Relaxed structures: GaAlO3

One point defect at a time was put into GaAlO3: O vacancy (site 5 of 6); Al-on-Ga antisite (6-fold site). The perfect cell has 30 atoms. Its lattice was held, and the atoms relaxed.

A neutral O vacancy (site 5 of 6) in GaAlO3 (P1), 30-atom cell, relaxed in PBEsol (VASP):
29
Lattice="-5.7384 2.9836 0.0007 4.2915 1.4918 5.8417 1.4469 4.4754 -5.8424" pbc="T T T"
Ga 0.407 4.487 -4.563
Al -2.806 5.853 -4.02
O -1.553 4.453 -3.825
O 2.878 5.944 -2.095
O -2.842 6 -2.082
O -0.115 2.968 -1.893
Ga -1.344 4.464 -1.867
O -0.134 5.985 -1.889
Ga -1.405 7.471 -1.814
Al 1.43 2.981 -1.032
Al 1.425 5.966 -1.021
O -4.298 4.461 -0.06
O 1.469 4.47 -0.065
O 1.445 7.47 -0.055
O -1.547 4.491 0.043
O -1.544 1.438 0.075
O 4.227 4.546 0.078
Ga -1.462 2.966 1.067
Ga -1.413 6.011 1.073
Al 1.387 1.567 1.825
Al 1.389 4.482 1.835
O 0.193 3.008 1.862
O 0.23 5.96 1.874
O -3.156 2.984 1.972
O 2.687 2.983 2.008
O 1.482 4.462 3.799
O -1.578 4.468 3.902
Ga 2.919 2.978 4.029
Al -0.029 4.469 4.784

A neutral Al-on-Ga antisite (6-fold site) in GaAlO3 (P1), 30-atom cell, relaxed in PBEsol (VASP):
30
Lattice="-5.7384 2.9836 0.0007 4.2915 1.4918 5.8417 1.4469 4.4754 -5.8424" pbc="T T T"
Ga 0.023 4.463 -4.777
O 1.656 4.471 -3.964
Al -2.925 5.971 -3.994
O -1.597 4.476 -3.833
O 2.959 5.919 -2.036
O -2.768 6.014 -2.032
O -0.093 2.983 -1.912
Ga -1.337 4.485 -1.85
O -0.136 6.026 -1.886
Al -1.384 7.458 -1.86
Al 1.458 2.987 -1.031
Al 1.436 5.972 -1.041
O -4.261 4.47 -0.064
O 1.46 4.482 -0.055
O 1.492 7.457 -0.052
O -1.501 1.501 0.048
O 4.226 4.473 -0.007
O -1.502 4.469 0.054
Ga -1.424 2.983 1.116
Ga -1.418 5.981 1.074
Al 1.362 1.485 1.845
Al 1.355 4.478 1.848
O 0.219 2.977 1.905
O 0.208 5.978 1.903
O 2.694 2.982 2.005
O -3.038 2.984 2.056
O 1.494 4.477 3.794
Ga 2.948 2.975 3.987
O -1.59 4.417 3.959
Al -0.017 4.466 4.802
